Crystal record: Mn3GaVSe8 (R3m)

The starting structure is a calculated one, made by putting other elements into a structure from the Materials Project or the Crystallography Open Database and relaxing it with the learned potential PET-OMat.

We optimised the atoms and lattice with plane-wave PBEsol in GPAW, keeping the symmetry. We then ran LDA (VASP) on the result. For comparison we relaxed it with the machine-learned potential MACE-MPA-0.

Computing times, on virtual CPUs of a shared Intel Xeon server
Method | k-points | One run
PBEsol (GPAW) | 5×5×5 | 2.1 min on 8 CPUs
LDA (VASP) | 5×5×5 | not given
r2SCAN (GPAW) | 5×5×5 | 4.9 min on 8 CPUs
r2SCAN-L (VASP) | 5×5×5 | not given
HSE06 (VASP) | 3×3×3 | not given
MACE-MPA-0 | n/a | under 1 s on 1 CPU
PBEsol+DMFT (w2dynamics) | 6×6×6 | not given
One run is the wall time to compute the 13-atom cell from scratch, at fixed geometry with those k-points, plus any analysis of its bands, orbitals and charges, which differs between methods. DMFT's k-points and times are for primitive cells, which can have fewer atoms, and one run covers its bands and all the iterations of its loop.

The formation energy's elemental references include antiferromagnetic fcc Mn. The density of states is a broadened average over interpolated bands, and can be 20% or more from the value at the Fermi level itself. The spins were started parallel, and another order may lie lower.

data_Mn3GaVSe8
_symmetry_space_group_name_H-M 'R3m'
_symmetry_Int_Tables_number 160
_cell_length_a 7.136
_cell_length_b 7.136
_cell_length_c 16.858
_cell_angle_alpha 90
_cell_angle_beta 90
_cell_angle_gamma 120
loop_
_atom_site_label
_atom_site_fract_x
_atom_site_fract_y
_atom_site_fract_z
V1 0 0 0.1277
Mn1 0.1527 0.3054 0.0002
Ga1 0 0 0.5445
Se1 0 0 0.4017
Se2 0 0 0.9124
Se3 0.1444 0.2887 0.2461
Se4 0.3507 0.1753 0.0722

Property | Method and value
Formation energy (eV/atom) | MACE-MPA-0 gives −0.559
Spin moment per atom (μB) | LDA gives 0.39
Volume per atom (Å³) | MACE-MPA-0 gives 21.42
Bulk modulus (GPa) | MACE-MPA-0 gives 35
Density of states within 0.4 eV of E_F (states/eV per atom) | LDA gives 0.52

Dynamical mean-field theory (PBEsol+DMFT in w2dynamics; U = 6 eV and J = 0.76 eV on Mn d; U = 4.9 eV and J = 0.64 eV on V d; a static U of 3 eV on Se p) describes the paramagnet at 600 K. Such results depend on U and J, and some true Mott insulators stay metals. The paramagnet is a metal whose carriers scatter strongly off the large moments of Mn, so no mass enhancement is given. It has unscreened d moments of up to 2.3 μB.

At 0 K, MACE-MPA-0 finds no imaginary vibration at the zone centre.